Relaxed structures: Ti4ZnN2

One point defect at a time was put into Ti4ZnN2: N vacancy; Ti vacancy (4-fold site); Zn-on-Ti antisite (14-fold site). The perfect cell has 42 atoms. Its lattice was held, and the atoms relaxed.

Ti4ZnN2 (Cmcm), relaxed in r2SCAN:
{"group": "Cmcm", "cell": {"a": 3.08, "b": 10.348, "c": 10.77}, "sites": [["N", "8f", 0, 0.3663, 0.0603], ["Ti", "4a", 0, 0, 0], ["Ti", "4c", 0, 0.4156, 0.25], ["Ti", "8f", 0, 0.258, 0.6036], ["Zn", "4c", 0, 0.1111, 0.25]]}

Ti4ZnN2 (Cmcm), relaxed in PBEsol:
{"group": "Cmcm", "cell": {"a": 3.06, "b": 10.27, "c": 10.718}, "sites": [["N", "8f", 0, 0.3669, 0.0604], ["Ti", "4a", 0, 0, 0], ["Ti", "4c", 0, 0.4155, 0.25], ["Ti", "8f", 0, 0.2576, 0.6029], ["Zn", "4c", 0, 0.1119, 0.25]]}

A neutral N vacancy in Ti4ZnN2 (Cmcm), 42-atom cell, relaxed in r2SCAN:
41
Lattice="4.6206 5.1742 0 -4.6206 5.1742 0 0 0 10.7701" pbc="T T T"
Ti 1.54 5.191 0.011
N 0.002 3.815 0.65
N 3.078 3.815 0.65
Ti -1.508 2.478 1.128
Ti 1.54 2.514 1.101
Ti -0.032 7.652 1.128
Zn 0.054 1.132 2.676
Ti -0.025 4.314 2.68
Ti 3.105 4.314 2.68
Zn -1.594 6.306 2.676
Zn 1.54 6.333 2.678
Ti -3.08 4.25 2.758
Ti -1.521 2.483 4.267
Ti 1.54 2.511 4.27
Ti -0.019 7.657 4.267
N 0.003 3.787 4.735
N 3.078 3.787 4.735
N -3.08 3.757 4.754
Ti -1.539 5.163 5.389
Ti 1.54 5.163 5.383
Ti -0.001 10.338 5.389
N -0.001 6.547 6.034
N 3.082 6.547 6.034
N -3.08 6.562 6.035
Ti -0.005 2.666 6.504
Ti -1.535 7.84 6.504
Ti 1.54 7.825 6.502
Zn -1.561 4.034 8.071
Zn 1.54 4.02 8.073
Ti -0.001 6.044 8.079
Ti 3.082 6.044 8.079
Ti -3.08 6.069 8.1
Zn 0.021 9.209 8.071
Ti -0.014 2.707 9.662
Ti 1.54 7.823 9.659
Ti -1.526 7.881 9.662
N -3.08 6.545 10.138
N 0.001 6.549 10.118
N 3.079 6.549 10.118
Ti -1.453 5.236 10.729
Ti 4.534 5.236 10.729

A neutral N vacancy in Ti4ZnN2 (Cmcm), 42-atom cell, relaxed in PBEsol:
41
Lattice="4.5894 5.1348 0 -4.5894 5.1348 0 0 0 10.7182" pbc="T T T"
Ti 1.53 5.15 0.008
N -0.002 3.79 0.648
N 3.062 3.79 0.648
Ti -1.501 2.461 1.118
Ti 1.53 2.5 1.091
Ti -0.029 7.596 1.118
Zn 0.052 1.131 2.665
Ti -3.06 4.218 2.737
Ti -0.024 4.279 2.668
Ti 3.084 4.279 2.668
Zn -1.582 6.266 2.665
Zn 1.53 6.289 2.666
Ti -1.513 2.469 4.253
Ti 1.53 2.496 4.257
Ti -0.016 7.604 4.253
N -3.06 3.734 4.729
N 0.001 3.764 4.711
N 3.059 3.764 4.711
Ti -1.53 5.125 5.362
Ti 1.53 5.125 5.357
Ti 0 10.26 5.362
N -3.06 6.504 6.006
N -0.001 6.491 6.006
N 3.061 6.491 6.006
Ti -0.005 2.64 6.464
Ti -1.525 7.775 6.464
Ti 1.53 7.763 6.464
Zn -1.547 3.995 8.032
Zn 1.53 3.982 8.033
Ti 0 6.001 8.041
Ti 3.059 6.001 8.041
Zn 0.017 9.13 8.032
Ti -3.06 6.022 8.06
Ti -0.011 2.68 9.623
Ti -1.519 7.815 9.623
Ti 1.53 7.764 9.618
N -3.06 6.488 10.091
N 0.004 6.499 10.069
N 3.056 6.499 10.069
Ti -1.443 5.196 10.677
Ti 4.503 5.196 10.677

A neutral Ti vacancy (4-fold site) in Ti4ZnN2 (Cmcm), 42-atom cell, relaxed in r2SCAN:
{"group": "C2/m", "cell": {"a": 10.348, "b": 9.241, "c": 10.77, "beta": 90.0}, "sites": [["N", "4i", 0.1343, 0.5, 0.5599], ["N", "4i", 0.1392, 0.5, 0.9399], ["N", "8j", 0.1333, 0.1667, 0.5605], ["N", "8j", 0.1434, 0.176, 0.9354], ["Ti", "2c", 0, 0, 0.5], ["Ti", "4g", 0, 0.3351, 0], ["Ti", "4h", 0, 0.3338, 0.5], ["Ti", "4i", 0.0868, 0.5, 0.7501], ["Ti", "4i", 0.2427, 0.5, 0.396], ["Ti", "4i", 0.2463, 0.5, 0.1049], ["Ti", "8j", 0.0853, 0.1694, 0.7525], ["Ti", "8j", 0.2336, 0.1628, 0.1031], ["Ti", "8j", 0.242, 0.1677, 0.3962], ["Zn", "4i", 0.1081, 0, 0.2584], ["Zn", "8j", 0.1098, 0.3348, 0.25]]}

A neutral Ti vacancy (4-fold site) in Ti4ZnN2 (Cmcm), 42-atom cell, relaxed in PBEsol:
{"group": "C2/m", "cell": {"a": 10.27, "b": 9.179, "c": 10.718, "beta": 90.0}, "sites": [["N", "4i", 0.1338, 0.5, 0.5601], ["N", "4i", 0.1383, 0.5, 0.9397], ["N", "8j", 0.1327, 0.1668, 0.5606], ["N", "8j", 0.1418, 0.1752, 0.9355], ["Ti", "2c", 0, 0, 0.5], ["Ti", "4g", 0, 0.335, 0], ["Ti", "4h", 0, 0.3338, 0.5], ["Ti", "4i", 0.0869, 0.5, 0.7502], ["Ti", "4i", 0.2432, 0.5, 0.3968], ["Ti", "4i", 0.2465, 0.5, 0.1042], ["Ti", "8j", 0.0855, 0.1696, 0.7525], ["Ti", "8j", 0.2339, 0.1626, 0.1023], ["Ti", "8j", 0.2423, 0.1678, 0.3969], ["Zn", "4i", 0.1089, 0, 0.2584], ["Zn", "8j", 0.1108, 0.3349, 0.25]]}

A neutral Zn-on-Ti antisite (14-fold site) in Ti4ZnN2 (Cmcm), 42-atom cell, relaxed in r2SCAN:
{"group": "Amm2", "cell": {"a": 10.77, "b": 9.241, "c": 10.348}, "sites": [["N", "4c", 0.2044, 0, 0.6967], ["N", "4c", 0.3088, 0, 0.969], ["N", "8f", 0.1892, 0.169, 0.2004], ["N", "8f", 0.3095, 0.1668, 0.4663], ["Ti", "2b", 0.5, 0, 0.9204], ["Ti", "4c", 0.1473, 0, 0.0789], ["Ti", "4c", 0.2505, 0, 0.334], ["Ti", "4c", 0.3573, 0, 0.5868], ["Ti", "4d", 0, 0.1662, 0.2501], ["Ti", "4e", 0.5, 0.1676, 0.4148], ["Ti", "8f", 0.1445, 0.1634, 0.5784], ["Ti", "8f", 0.2517, 0.1662, 0.8337], ["Ti", "8f", 0.3535, 0.1678, 0.0906], ["Zn", "2a", 0, 0, 0.4411], ["Zn", "2a", 0, 0, 0.7509], ["Zn", "2b", 0.5, 0, 0.2204], ["Zn", "4d", 0, 0.1617, 0.942], ["Zn", "4e", 0.5, 0.1647, 0.7224]]}

A neutral Zn-on-Ti antisite (14-fold site) in Ti4ZnN2 (Cmcm), 42-atom cell, relaxed in PBEsol:
{"group": "Amm2", "cell": {"a": 10.718, "b": 9.179, "c": 10.27}, "sites": [["N", "4c", 0.2041, 0, 0.6974], ["N", "4c", 0.3091, 0, 0.9686], ["N", "8f", 0.1892, 0.1689, 0.201], ["N", "8f", 0.3096, 0.1668, 0.4658], ["Ti", "2b", 0.5, 0, 0.9207], ["Ti", "4c", 0.148, 0, 0.0791], ["Ti", "4c", 0.2501, 0, 0.3338], ["Ti", "4c", 0.3571, 0, 0.5861], ["Ti", "4d", 0, 0.1662, 0.25], ["Ti", "4e", 0.5, 0.1677, 0.4148], ["Ti", "8f", 0.1456, 0.1634, 0.5787], ["Ti", "8f", 0.2515, 0.166, 0.8338], ["Ti", "8f", 0.3528, 0.1678, 0.0905], ["Zn", "2a", 0, 0, 0.4419], ["Zn", "2a", 0, 0, 0.75], ["Zn", "2b", 0.5, 0, 0.2197], ["Zn", "4d", 0, 0.1621, 0.9427], ["Zn", "4e", 0.5, 0.1645, 0.7219]]}
